Relaxed structures: In2Al6AsPSb6

Biaxial strain was applied to In2Al6AsPSb6 in the (001) plane. Positive strain is tensile. Indices refer to the conventional cell of the ordered crystal (Cm). The atoms and the rest of the lattice relaxed, so that the only stress is the imposed one.

In2Al6AsPSb6 (Cm), -1.5% biaxial strain in the (001) plane, relaxed in HSE06 (VASP):
{"group": "Cm", "cell": {"a": 14.744, "b": 8.497, "c": 8.674, "beta": 124.49}, "sites": [["Al", "2a", 0.4925, 0, 0.5075], ["Al", "2a", 0.4953, 0.5, 0.5056], ["Al", "4b", 0.2493, 0.2498, 0.9975], ["Al", "4b", 0.2607, 0.2446, 0.5095], ["As", "2a", 0.3694, 0.5, 0.6101], ["In", "2a", 0.4917, 0, 0.975], ["In", "2a", 0.4933, 0.5, 0.9794], ["P", "2a", 0.3704, 0, 0.6116], ["Sb", "2a", 0.3733, 0.5, 0.1335], ["Sb", "2a", 0.3735, 0, 0.1339], ["Sb", "4b", 0.1259, 0.2503, 0.6271], ["Sb", "4b", 0.1343, 0.2502, 0.1376]]}

In2Al6AsPSb6 (Cm), -1.5% biaxial strain in the (001) plane, relaxed in PBEsol (VASP):
{"group": "Cm", "cell": {"a": 14.721, "b": 8.491, "c": 8.668, "beta": 124.5}, "sites": [["Al", "2a", 0.4924, 0, 0.5077], ["Al", "2a", 0.4952, 0.5, 0.5056], ["Al", "4b", 0.2491, 0.2498, 0.9967], ["Al", "4b", 0.2612, 0.2441, 0.5103], ["As", "2a", 0.3692, 0.5, 0.6099], ["In", "2a", 0.4916, 0, 0.9749], ["In", "2a", 0.4932, 0.5, 0.979], ["P", "2a", 0.3706, 0, 0.6122], ["Sb", "2a", 0.3734, 0.5, 0.1334], ["Sb", "2a", 0.3736, 0, 0.1341], ["Sb", "4b", 0.1259, 0.2504, 0.6265], ["Sb", "4b", 0.1343, 0.2501, 0.1382]]}

In2Al6AsPSb6 (Cm), -1.5% biaxial strain in the (001) plane, relaxed in r2SCAN (VASP):
{"group": "Cm", "cell": {"a": 14.764, "b": 8.511, "c": 8.688, "beta": 124.5}, "sites": [["Al", "2a", 0.4925, 0, 0.5077], ["Al", "2a", 0.4951, 0.5, 0.5055], ["Al", "4b", 0.2492, 0.2497, 0.9972], ["Al", "4b", 0.261, 0.2445, 0.5099], ["As", "2a", 0.3693, 0.5, 0.6097], ["In", "2a", 0.4917, 0, 0.975], ["In", "2a", 0.4932, 0.5, 0.9793], ["P", "2a", 0.3703, 0, 0.6112], ["Sb", "2a", 0.3731, 0.5, 0.1333], ["Sb", "2a", 0.3734, 0, 0.134], ["Sb", "4b", 0.1259, 0.2503, 0.6269], ["Sb", "4b", 0.1345, 0.2501, 0.1381]]}

In2Al6AsPSb6 (Cm), -3% biaxial strain in the (001) plane, relaxed in HSE06 (VASP):
{"group": "Cm", "cell": {"a": 14.52, "b": 8.367, "c": 8.682, "beta": 123.87}, "sites": [["Al", "2a", 0.4925, 0, 0.5061], ["Al", "2a", 0.4952, 0.5, 0.5038], ["Al", "4b", 0.2492, 0.2498, 0.9977], ["Al", "4b", 0.2598, 0.2446, 0.5082], ["As", "2a", 0.3693, 0.5, 0.6097], ["In", "2a", 0.4901, 0, 0.9701], ["In", "2a", 0.4922, 0.5, 0.9748], ["P", "2a", 0.3701, 0, 0.611], ["Sb", "2a", 0.3748, 0.5, 0.1356], ["Sb", "2a", 0.3749, 0, 0.1363], ["Sb", "4b", 0.1271, 0.2504, 0.6307], ["Sb", "4b", 0.1343, 0.2504, 0.1397]]}

In2Al6AsPSb6 (Cm), -3% biaxial strain in the (001) plane, relaxed in PBEsol (VASP):
{"group": "Cm", "cell": {"a": 14.497, "b": 8.362, "c": 8.686, "beta": 123.84}, "sites": [["Al", "2a", 0.0048, 0.5, 0.4968], ["Al", "2a", 0.0076, 0, 0.4939], ["Al", "4b", 0.2398, 0.2442, 0.4911], ["Al", "4b", 0.2511, 0.25, 0.0026], ["As", "2a", 0.1309, 0.5, 0.391], ["In", "2a", 0.008, 0.5, 0.0268], ["In", "2a", 0.0107, 0, 0.031], ["P", "2a", 0.1298, 0, 0.3887], ["Sb", "2a", 0.1246, 0.5, 0.8647], ["Sb", "2a", 0.1249, 0, 0.8632], ["Sb", "4b", 0.3659, 0.2508, 0.8592], ["Sb", "4b", 0.3726, 0.2505, 0.3689]]}

In2Al6AsPSb6 (Cm), -3% biaxial strain in the (001) plane, relaxed in r2SCAN (VASP):
{"group": "Cm", "cell": {"a": 14.539, "b": 8.381, "c": 8.698, "beta": 123.87}, "sites": [["Al", "2a", 0.4926, 0, 0.5062], ["Al", "2a", 0.4951, 0.5, 0.5037], ["Al", "4b", 0.2491, 0.2498, 0.9978], ["Al", "4b", 0.2601, 0.2445, 0.5086], ["As", "2a", 0.369, 0.5, 0.6088], ["In", "2a", 0.49, 0, 0.9699], ["In", "2a", 0.4919, 0.5, 0.9741], ["P", "2a", 0.3701, 0, 0.6105], ["Sb", "2a", 0.3746, 0.5, 0.1354], ["Sb", "2a", 0.3749, 0, 0.1364], ["Sb", "4b", 0.1273, 0.2503, 0.631], ["Sb", "4b", 0.1343, 0.2503, 0.1402]]}

In2Al6AsPSb6 (Cm), -4.5% biaxial strain in the (001) plane, relaxed in HSE06 (VASP):
{"group": "Cm", "cell": {"a": 14.295, "b": 8.238, "c": 8.692, "beta": 123.23}, "sites": [["Al", "2a", 0.4926, 0, 0.5047], ["Al", "2a", 0.4953, 0.5, 0.5018], ["Al", "4b", 0.2493, 0.2498, 0.9986], ["Al", "4b", 0.2585, 0.2446, 0.5065], ["As", "2a", 0.3689, 0.5, 0.6085], ["In", "2a", 0.4885, 0, 0.965], ["In", "2a", 0.4909, 0.5, 0.9692], ["P", "2a", 0.3698, 0, 0.6103], ["Sb", "2a", 0.3766, 0.5, 0.1376], ["Sb", "2a", 0.3766, 0, 0.139], ["Sb", "4b", 0.1285, 0.2504, 0.6352], ["Sb", "4b", 0.134, 0.2507, 0.1417]]}

In2Al6AsPSb6 (Cm), -4.5% biaxial strain in the (001) plane, relaxed in PBEsol (VASP):
{"group": "Cm", "cell": {"a": 14.273, "b": 8.233, "c": 8.708, "beta": 123.19}, "sites": [["Al", "2a", 0.0047, 0.5, 0.5002], ["Al", "2a", 0.0074, 0, 0.4956], ["Al", "4b", 0.2412, 0.2442, 0.4924], ["Al", "4b", 0.2512, 0.2506, 0.0011], ["As", "2a", 0.1311, 0.5, 0.3929], ["In", "2a", 0.0082, 0.5, 0.0334], ["In", "2a", 0.0135, 0, 0.0375], ["P", "2a", 0.1304, 0, 0.3902], ["Sb", "2a", 0.122, 0.5, 0.8638], ["Sb", "2a", 0.1236, 0, 0.8604], ["Sb", "4b", 0.3662, 0.2521, 0.8562], ["Sb", "4b", 0.371, 0.2505, 0.3634]]}

In2Al6AsPSb6 (Cm), -4.5% biaxial strain in the (001) plane, relaxed in r2SCAN (VASP):
{"group": "Cm", "cell": {"a": 14.314, "b": 8.251, "c": 8.711, "beta": 123.25}, "sites": [["Al", "2a", 0.4928, 0, 0.5048], ["Al", "2a", 0.4951, 0.5, 0.5013], ["Al", "4b", 0.2491, 0.2498, 0.9987], ["Al", "4b", 0.2589, 0.2446, 0.5071], ["As", "2a", 0.3688, 0.5, 0.6077], ["In", "2a", 0.4881, 0, 0.9643], ["In", "2a", 0.4909, 0.5, 0.9686], ["P", "2a", 0.3697, 0, 0.6094], ["Sb", "2a", 0.3765, 0.5, 0.137], ["Sb", "2a", 0.3766, 0, 0.139], ["Sb", "4b", 0.1287, 0.2503, 0.6355], ["Sb", "4b", 0.1341, 0.2509, 0.1426]]}

In2Al6AsPSb6 (Cm), -4.5% biaxial strain in the (001) plane, other dimensions held, relaxed in HSE06 (VASP):
{"group": "Cm", "cell": {"a": 14.295, "b": 8.238, "c": 8.541, "beta": 123.88}, "sites": [["Al", "2a", 0.4929, 0, 0.5065], ["Al", "2a", 0.4956, 0.5, 0.5039], ["Al", "4b", 0.2496, 0.2498, 0.9989], ["Al", "4b", 0.2595, 0.2444, 0.5086], ["As", "2a", 0.368, 0.5, 0.6067], ["In", "2a", 0.4892, 0, 0.9674], ["In", "2a", 0.4913, 0.5, 0.971], ["P", "2a", 0.3694, 0, 0.6095], ["Sb", "2a", 0.3759, 0.5, 0.1363], ["Sb", "2a", 0.3759, 0, 0.1377], ["Sb", "4b", 0.1277, 0.2505, 0.6321], ["Sb", "4b", 0.1341, 0.2505, 0.1408]]}

In2Al6AsPSb6 (Cm), -4.5% biaxial strain in the (001) plane, other dimensions held, relaxed in PBEsol (VASP):
{"group": "Cm", "cell": {"a": 14.273, "b": 8.233, "c": 8.53, "beta": 123.91}, "sites": [["Al", "2a", 0.4932, 0, 0.5065], ["Al", "2a", 0.4959, 0.5, 0.5027], ["Al", "4b", 0.2493, 0.2497, 0.9999], ["Al", "4b", 0.26, 0.2438, 0.5101], ["As", "2a", 0.3672, 0.5, 0.6037], ["In", "2a", 0.4891, 0, 0.9661], ["In", "2a", 0.4905, 0.5, 0.9678], ["P", "2a", 0.3696, 0, 0.6093], ["Sb", "2a", 0.3761, 0.5, 0.135], ["Sb", "2a", 0.3765, 0, 0.1377], ["Sb", "4b", 0.1282, 0.2506, 0.6334], ["Sb", "4b", 0.1334, 0.2501, 0.1423]]}

In2Al6AsPSb6 (Cm), -4.5% biaxial strain in the (001) plane, other dimensions held, relaxed in r2SCAN (VASP):
{"group": "Cm", "cell": {"a": 14.314, "b": 8.251, "c": 8.556, "beta": 123.88}, "sites": [["Al", "2a", 0.4929, 0, 0.5066], ["Al", "2a", 0.4956, 0.5, 0.5036], ["Al", "4b", 0.2494, 0.2498, 0.9989], ["Al", "4b", 0.2599, 0.2444, 0.5091], ["As", "2a", 0.3679, 0.5, 0.6059], ["In", "2a", 0.4891, 0, 0.9671], ["In", "2a", 0.4911, 0.5, 0.9704], ["P", "2a", 0.3694, 0, 0.609], ["Sb", "2a", 0.3757, 0.5, 0.136], ["Sb", "2a", 0.3759, 0, 0.1377], ["Sb", "4b", 0.1278, 0.2505, 0.6323], ["Sb", "4b", 0.1341, 0.2504, 0.1415]]}
